Monoclinic Tl4ZrSe4 from first principles

The starting structure is a calculated one from the Alexandria database (agm006033561).

The geometry is from r2SCAN+rVV10 (VASP, 450 eV cutoff) under symmetry constraints. Single-point runs followed with the hybrid HSE06 (VASP) and TM (VASP). Values from rev-vdW-DF2 (Quantum ESPRESSO) follow a separate relaxation.

Computing times, on virtual CPUs of a shared Intel Xeon server
Method | k-points | One run
r2SCAN+rVV10 (VASP) | 7×7×7 | not given
rev-vdW-DF2 (Quantum ESPRESSO) | 7×7×7 | 4.4 min on 16 CPUs
TM (VASP) | 7×7×7 | not given
HSE06 (VASP) | 4×4×4 | not given
One run is the wall time to compute the 9-atom cell from scratch, at fixed geometry with those k-points, plus any analysis of its bands, orbitals and charges, which differs between methods.

Spin-orbit coupling is left out of the properties listed below, though the crystal holds Tl. TM is Tao and Mo's meta-GGA, which comes from an expansion of the density matrix. TM typically makes a semiconductor's gap 1.0 eV too narrow.

The crystal is monoclinic (C2/m). Its primitive cell in JSON:
{"lattice_angstrom": [[0.0, -4.0158, 0.0], [-7.1094, 2.0079, 0.0503], [-1.4208, 2.0079, -9.0137]], "species": ["Se", "Se", "Se", "Se", "Zr", "Tl", "Tl", "Tl", "Tl"], "fractional": [[0.8302, 0.9466, 0.7138], [0.1698, 0.0534, 0.2862], [0.603, 0.2628, 0.9432], [0.397, 0.7372, 0.0568], [0.0, 0.0, 0.0], [0.8152, 0.3906, 0.2397], [0.1848, 0.6094, 0.7603], [0.5824, 0.7628, 0.4019], [0.4176, 0.2372, 0.5981]]}

Zr has 6 Se at 2.69 to 2.74 Å.

Property | r2SCAN+rVV10 | HSE06 | rev-vdW-DF2 | TM
Band gap (eV) | 1.08 | 1.43 | 0.82 | 0.87
Formation energy (eV/atom) | −0.856 | n/a | −0.728 | n/a
Volume per atom (Å³) | 28.63 | n/a | 29.02 | n/a
Harmonic-mean hole mass (m_e) | 0.37 | n/a | n/a | 0.36

In r2SCAN+rVV10 the gap is nearly direct; the valence edge is mainly Se p and Tl s; the conduction edge is mainly Zr d.